Relaxed structures: Ga3AlP4

Shear strain was applied to Ga3AlP4 between [100] and [010]. The strain is the decrease of the right angle between them, in hundredths of a radian. Indices refer to the conventional cell of the ordered crystal (Pmm2). On the cubic axes of the simpler crystal in which Al and Ga aren't told apart, [010] is of the type <110> and [100] is of the type <110>. Only the atoms relaxed in the strained cells.

Ga3AlP4 (Pmm2), relaxed in PBEsol (VASP):
{"group": "Pmm2", "cell": {"a": 3.852, "b": 7.707, "c": 5.44}, "sites": [["Al", "1a", 0, 0, 0.9996], ["Ga", "1b", 0, 0.5, 0.0003], ["Ga", "2h", 0.5, 0.2509, 0.5], ["P", "1c", 0.5, 0, 0.7486], ["P", "1d", 0.5, 0.5, 0.7509], ["P", "2g", 0, 0.2506, 0.2502]]}

Ga3AlP4 (Pmm2), relaxed in PW91 (GPAW):
{"group": "Pmm2", "cell": {"a": 3.913, "b": 7.827, "c": 5.524}, "sites": [["Al", "1a", 0, 0, 0.9995], ["Ga", "1b", 0, 0.5, 0.0004], ["Ga", "2h", 0.5, 0.2496, 0.5], ["P", "1c", 0.5, 0, 0.7535], ["P", "1d", 0.5, 0.5, 0.7496], ["P", "2g", 0, 0.2484, 0.2485]]}

Ga3AlP4 (Pmm2), +1.12% shear strain between [100] and [010], relaxed in PBEsol (VASP):
{"group": "P2", "cell": {"a": 3.852, "b": 5.44, "c": 7.707, "beta": 90.64}, "sites": [["Al", "1a", 0, 0.9996, 0], ["Ga", "1b", 0, 0.0003, 0.5], ["Ga", "2e", 0.4996, 0.5, 0.2509], ["P", "1c", 0.5, 0.7486, 0], ["P", "1d", 0.5, 0.7509, 0.5], ["P", "2e", 0.0004, 0.2502, 0.7494]]}

Ga3AlP4 (Pmm2), +1.12% shear strain between [100] and [010], relaxed in PW91 (GPAW):
{"group": "P2", "cell": {"a": 3.913, "b": 5.524, "c": 7.827, "beta": 90.64}, "sites": [["Al", "1a", 0, 0.9995, 0], ["Ga", "1b", 0, 0.0004, 0.5], ["Ga", "2e", 0.4998, 0.5, 0.2496], ["P", "1c", 0.5, 0.7535, 0], ["P", "1d", 0.5, 0.7496, 0.5], ["P", "2e", 0.0003, 0.2485, 0.7516]]}

Ga3AlP4 (Pmm2), +2.25% shear strain between [100] and [010], relaxed in PBEsol (VASP):
{"group": "P2", "cell": {"a": 3.852, "b": 5.44, "c": 7.707, "beta": 91.29}, "sites": [["Al", "1a", 0, 0.9996, 0], ["Ga", "1b", 0, 0.0003, 0.5], ["Ga", "2e", 0.4993, 0.5, 0.2509], ["P", "1c", 0.5, 0.7486, 0], ["P", "1d", 0.5, 0.7509, 0.5], ["P", "2e", 0.0008, 0.2502, 0.7494]]}

Ga3AlP4 (Pmm2), +2.25% shear strain between [100] and [010], relaxed in PW91 (GPAW):
{"group": "P2", "cell": {"a": 3.913, "b": 5.524, "c": 7.827, "beta": 91.29}, "sites": [["Al", "1a", 0, 0.9995, 0], ["Ga", "1b", 0, 0.0004, 0.5], ["Ga", "2e", 0.4996, 0.5, 0.2496], ["P", "1c", 0.5, 0.7535, 0], ["P", "1d", 0.5, 0.7496, 0.5], ["P", "2e", 0.0005, 0.2485, 0.7516]]}

Ga3AlP4 (Pmm2), +3.38% shear strain between [100] and [010], relaxed in PBEsol (VASP):
{"group": "P2", "cell": {"a": 3.852, "b": 5.44, "c": 7.708, "beta": 91.94}, "sites": [["Al", "1a", 0, 0.9996, 0], ["Ga", "1b", 0, 0.0004, 0.5], ["Ga", "2e", 0.4989, 0.5, 0.2509], ["P", "1c", 0.5, 0.7486, 0], ["P", "1d", 0.5, 0.7509, 0.5], ["P", "2e", 0.0013, 0.2502, 0.7494]]}

Ga3AlP4 (Pmm2), +3.38% shear strain between [100] and [010], relaxed in PW91 (GPAW):
{"group": "P2", "cell": {"a": 3.913, "b": 5.524, "c": 7.828, "beta": 91.94}, "sites": [["Al", "1a", 0, 0.9995, 0], ["Ga", "1b", 0, 0.0004, 0.5], ["Ga", "2e", 0.4994, 0.5, 0.2495], ["P", "1c", 0.5, 0.7535, 0], ["P", "1d", 0.5, 0.7496, 0.5], ["P", "2e", 0.0008, 0.2485, 0.7517]]}
